Relaxed structures: YTaO4

In YTaO4, one Y atom in 4 was replaced by Zr or Lu. All runs used one cell of 24 atoms, in which the atoms and the lattice relaxed.

YTaO4 (P2/c), relaxed in PBE (Quantum ESPRESSO):
{"group": "P2/c", "cell": {"a": 5.138, "b": 5.523, "c": 5.326, "beta": 96.42}, "sites": [["O", "4g", 0.2501, 0.0881, 0.1004], ["O", "4g", 0.2698, 0.4333, 0.4973], ["Ta", "2f", 0.5, 0.3072, 0.25], ["Y", "2e", 0, 0.232, 0.75]]}

Zr substituting for Y in YTaO4 (P2/c), 1 in 4, spin-polarized, relaxed in PBE (Quantum ESPRESSO):
24
Lattice="0 4.4999 -5.2434 5.4856 -5.1048 -0.0092 -5.4856 -5.1048 -0.0092" pbc="T T T"
O -2.391 -3.091 -5.2
O 2.295 -0.674 -5.21
O -0.456 -5.667 -4.782
O -0.433 -0.5 -4.646
Ta 3.801 -1.72 -3.955
Y 1.269 -4.282 -3.946
Ta -1.684 -1.739 -3.929
Zr 1.257 0.822 -3.937
O -0.433 2.145 -3.228
O -0.456 -2.898 -3.111
O -2.391 -5.474 -2.693
O -3.19 -2.786 -2.673
O 2.428 -2.773 -2.6
O -2.384 -0.437 -2.605
O 0.439 -5.351 -2.12
O 0.517 -0.142 -2.14
Ta 1.663 -6.532 -1.325
Y -1.268 -4.001 -1.293
Y 4.218 -3.959 -1.347
Ta 1.684 -1.427 -1.315
O 0.439 -7.714 -0.53
O 0.517 -2.713 -0.491
O -3.058 -5.187 -0.04
O -2.384 -2.418 -0.026

Lu substituting for Y in YTaO4 (P2/c), 1 in 4, relaxed in PBE (Quantum ESPRESSO):
24
Lattice="0 4.5321 -5.2799 5.5334 -5.1124 0.0156 -5.5334 -5.1124 0.0156" pbc="T T T"
O 2.349 -0.672 -5.224
O -0.492 -5.636 -4.741
O -0.49 -0.502 -4.705
Lu 1.24 0.843 -3.952
Y 1.273 -4.269 -3.937
Ta -1.703 -1.723 -3.941
Ta 3.831 -1.703 -3.948
O -0.49 2.188 -3.199
O -0.492 -2.903 -3.132
O -3.184 -2.755 -2.665
O -2.368 -5.513 -2.6
O 2.396 -2.75 -2.625
O -2.391 -0.409 -2.61
O 0.49 -5.343 -2.088
O 0.524 -0.218 -2.138
Ta 1.702 -6.536 -1.297
Y -1.273 -3.989 -1.289
Y 4.26 -3.97 -1.32
Ta 1.706 -1.423 -1.312
O 0.49 -7.728 -0.505
O 0.524 -2.628 -0.486
O -2.368 -7.558 0.007
O -3.138 -5.208 0.016
O -2.391 -2.438 -0.014
